Relaxed structures: CoNi3GeSi3

Biaxial strain was applied to CoNi3GeSi3 in the (010) plane. Positive strain is tensile. Indices refer to the conventional cell of the ordered crystal (Pm). The atoms and the rest of the lattice relaxed, so that the only stress is the imposed one.

CoNi3GeSi3 (Pm), relaxed in r2SCAN (VASP):
{"group": "Pm", "cell": {"a": 5.158, "b": 3.294, "c": 5.718, "beta": 90.09}, "sites": [["Co", "1a", 0.0122, 0, 0.8144], ["Ge", "1b", 0.8206, 0.5, 0.5826], ["Ni", "1a", 0.5007, 0, 0.6956], ["Ni", "1b", 0.4908, 0.5, 0.3007], ["Ni", "1b", 0.9959, 0.5, 0.1894], ["Si", "1a", 0.1826, 0, 0.4231], ["Si", "1a", 0.6868, 0, 0.0752], ["Si", "1b", 0.3105, 0.5, 0.9189]]}

CoNi3GeSi3 (Pm), relaxed in PBEsol (VASP):
{"group": "Pm", "cell": {"a": 5.184, "b": 3.272, "c": 5.682, "beta": 90.06}, "sites": [["Co", "1a", 0.0134, 0, 0.8161], ["Ge", "1b", 0.82, 0.5, 0.5839], ["Ni", "1a", 0.5013, 0, 0.6929], ["Ni", "1b", 0.4899, 0.5, 0.303], ["Ni", "1b", 0.995, 0.5, 0.1883], ["Si", "1a", 0.1828, 0, 0.4218], ["Si", "1a", 0.6869, 0, 0.0762], ["Si", "1b", 0.3107, 0.5, 0.9179]]}

CoNi3GeSi3 (Pm), relaxed in LDA (CP2K):
{"group": "Pm", "cell": {"a": 5.096, "b": 3.269, "c": 5.613, "beta": 90.07}, "sites": [["Co", "1a", 0.0124, 0, 0.8149], ["Ge", "1b", 0.8194, 0.5, 0.5853], ["Ni", "1a", 0.5017, 0, 0.6932], ["Ni", "1b", 0.4903, 0.5, 0.3035], ["Ni", "1b", 0.9951, 0.5, 0.1888], ["Si", "1a", 0.1833, 0, 0.4198], ["Si", "1a", 0.6873, 0, 0.0783], ["Si", "1b", 0.3103, 0.5, 0.9162]]}

CoNi3GeSi3 (Pm), +1% biaxial strain in the (010) plane, relaxed in r2SCAN (VASP):
{"group": "Pm", "cell": {"a": 5.21, "b": 3.24, "c": 5.775, "beta": 90.09}, "sites": [["Co", "1a", 0.0116, 0, 0.8145], ["Ge", "1b", 0.8197, 0.5, 0.5796], ["Ni", "1a", 0.4994, 0, 0.6956], ["Ni", "1b", 0.4915, 0.5, 0.3005], ["Ni", "1b", 0.9969, 0.5, 0.1898], ["Si", "1a", 0.1836, 0, 0.4259], ["Si", "1a", 0.6876, 0, 0.0722], ["Si", "1b", 0.3098, 0.5, 0.922]]}

CoNi3GeSi3 (Pm), +1% biaxial strain in the (010) plane, relaxed in PBEsol (VASP):
{"group": "Pm", "cell": {"a": 5.235, "b": 3.216, "c": 5.738, "beta": 90.06}, "sites": [["Co", "1a", 0.0127, 0, 0.8159], ["Ge", "1b", 0.819, 0.5, 0.5806], ["Ni", "1a", 0.5001, 0, 0.693], ["Ni", "1b", 0.4906, 0.5, 0.3027], ["Ni", "1b", 0.996, 0.5, 0.1888], ["Si", "1a", 0.1839, 0, 0.4249], ["Si", "1a", 0.6879, 0, 0.0729], ["Si", "1b", 0.3099, 0.5, 0.9212]]}

CoNi3GeSi3 (Pm), +1% biaxial strain in the (010) plane, relaxed in LDA (CP2K):
{"group": "Pm", "cell": {"a": 5.147, "b": 3.215, "c": 5.669, "beta": 90.07}, "sites": [["Co", "1a", 0.0117, 0, 0.8148], ["Ge", "1b", 0.8184, 0.5, 0.5819], ["Ni", "1a", 0.5005, 0, 0.6933], ["Ni", "1b", 0.4911, 0.5, 0.3032], ["Ni", "1b", 0.9962, 0.5, 0.1892], ["Si", "1a", 0.1844, 0, 0.423], ["Si", "1a", 0.6882, 0, 0.0751], ["Si", "1b", 0.3096, 0.5, 0.9194]]}

CoNi3GeSi3 (Pm), +2% biaxial strain in the (010) plane, relaxed in r2SCAN (VASP):
{"group": "Pm", "cell": {"a": 5.261, "b": 3.184, "c": 5.833, "beta": 90.09}, "sites": [["Co", "1a", 0.0109, 0, 0.8144], ["Ge", "1b", 0.8188, 0.5, 0.5766], ["Ni", "1a", 0.4982, 0, 0.6956], ["Ni", "1b", 0.4922, 0.5, 0.3003], ["Ni", "1b", 0.9978, 0.5, 0.1904], ["Si", "1a", 0.1846, 0, 0.4285], ["Si", "1a", 0.6883, 0, 0.0693], ["Si", "1b", 0.3091, 0.5, 0.925]]}

CoNi3GeSi3 (Pm), +2% biaxial strain in the (010) plane, relaxed in PBEsol (VASP):
{"group": "Pm", "cell": {"a": 5.287, "b": 3.159, "c": 5.795, "beta": 90.06}, "sites": [["Co", "1a", 0.012, 0, 0.8156], ["Ge", "1b", 0.8181, 0.5, 0.5774], ["Ni", "1a", 0.4989, 0, 0.6931], ["Ni", "1b", 0.4913, 0.5, 0.3024], ["Ni", "1b", 0.9969, 0.5, 0.1895], ["Si", "1a", 0.1849, 0, 0.4278], ["Si", "1a", 0.6887, 0, 0.0697], ["Si", "1b", 0.3091, 0.5, 0.9245]]}

CoNi3GeSi3 (Pm), +2% biaxial strain in the (010) plane, relaxed in LDA (CP2K):
{"group": "Pm", "cell": {"a": 5.198, "b": 3.16, "c": 5.725, "beta": 90.07}, "sites": [["Co", "1a", 0.011, 0, 0.8146], ["Ge", "1b", 0.8175, 0.5, 0.5787], ["Ni", "1a", 0.4992, 0, 0.6932], ["Ni", "1b", 0.4918, 0.5, 0.3031], ["Ni", "1b", 0.997, 0.5, 0.1896], ["Si", "1a", 0.1854, 0, 0.4259], ["Si", "1a", 0.6891, 0, 0.0721], ["Si", "1b", 0.309, 0.5, 0.9228]]}

CoNi3GeSi3 (Pm), +3% biaxial strain in the (010) plane, relaxed in r2SCAN (VASP):
{"group": "Pm", "cell": {"a": 5.313, "b": 3.133, "c": 5.89, "beta": 90.09}, "sites": [["Co", "1a", 0.0103, 0, 0.8142], ["Ge", "1b", 0.8181, 0.5, 0.574], ["Ni", "1a", 0.4971, 0, 0.6957], ["Ni", "1b", 0.4928, 0.5, 0.3], ["Ni", "1b", 0.9987, 0.5, 0.191], ["Si", "1a", 0.1856, 0, 0.4308], ["Si", "1a", 0.6891, 0, 0.0665], ["Si", "1b", 0.3085, 0.5, 0.9279]]}

CoNi3GeSi3 (Pm), +3% biaxial strain in the (010) plane, relaxed in PBEsol (VASP):
{"group": "Pm", "cell": {"a": 5.339, "b": 3.108, "c": 5.852, "beta": 90.06}, "sites": [["Co", "1a", 0.0114, 0, 0.8152], ["Ge", "1b", 0.8173, 0.5, 0.5746], ["Ni", "1a", 0.4978, 0, 0.6934], ["Ni", "1b", 0.4919, 0.5, 0.3021], ["Ni", "1b", 0.9977, 0.5, 0.19], ["Si", "1a", 0.1859, 0, 0.4303], ["Si", "1a", 0.6895, 0, 0.0667], ["Si", "1b", 0.3085, 0.5, 0.9276]]}

CoNi3GeSi3 (Pm), +3% biaxial strain in the (010) plane, relaxed in LDA (CP2K):
{"group": "Pm", "cell": {"a": 5.249, "b": 3.106, "c": 5.781, "beta": 90.07}, "sites": [["Co", "1a", 0.0104, 0, 0.8144], ["Ge", "1b", 0.8167, 0.5, 0.5759], ["Ni", "1a", 0.4981, 0, 0.6934], ["Ni", "1b", 0.4924, 0.5, 0.3028], ["Ni", "1b", 0.998, 0.5, 0.1902], ["Si", "1a", 0.1864, 0, 0.4285], ["Si", "1a", 0.6899, 0, 0.0691], ["Si", "1b", 0.3081, 0.5, 0.9258]]}

CoNi3GeSi3 (Pm), +3% biaxial strain in the (010) plane, other dimensions held, relaxed in r2SCAN (VASP):
{"group": "Pm", "cell": {"a": 5.313, "b": 3.293, "c": 5.89, "beta": 90.09}, "sites": [["Co", "1a", 0.0099, 0, 0.813], ["Ge", "1b", 0.8179, 0.5, 0.5791], ["Ni", "1a", 0.4968, 0, 0.6986], ["Ni", "1b", 0.4937, 0.5, 0.2971], ["Ni", "1b", 0.9994, 0.5, 0.1917], ["Si", "1a", 0.1856, 0, 0.427], ["Si", "1a", 0.6903, 0, 0.0713], ["Si", "1b", 0.3066, 0.5, 0.9223]]}

CoNi3GeSi3 (Pm), +3% biaxial strain in the (010) plane, other dimensions held, relaxed in PBEsol (VASP):
{"group": "Pm", "cell": {"a": 5.339, "b": 3.272, "c": 5.852, "beta": 90.06}, "sites": [["Co", "1a", 0.0111, 0, 0.8145], ["Ge", "1b", 0.817, 0.5, 0.5805], ["Ni", "1a", 0.4976, 0, 0.6956], ["Ni", "1b", 0.4926, 0.5, 0.2998], ["Ni", "1b", 0.9983, 0.5, 0.1905], ["Si", "1a", 0.186, 0, 0.4256], ["Si", "1a", 0.6907, 0, 0.0723], ["Si", "1b", 0.3067, 0.5, 0.9213]]}

CoNi3GeSi3 (Pm), +3% biaxial strain in the (010) plane, other dimensions held, relaxed in LDA (CP2K):
{"group": "Pm", "cell": {"a": 5.249, "b": 3.269, "c": 5.781, "beta": 90.07}, "sites": [["Co", "1a", 0.0101, 0, 0.8134], ["Ge", "1b", 0.8158, 0.5, 0.5817], ["Ni", "1a", 0.4978, 0, 0.6958], ["Ni", "1b", 0.4931, 0.5, 0.3003], ["Ni", "1b", 0.9987, 0.5, 0.1909], ["Si", "1a", 0.187, 0, 0.4237], ["Si", "1a", 0.6914, 0, 0.0747], ["Si", "1b", 0.3062, 0.5, 0.9195]]}
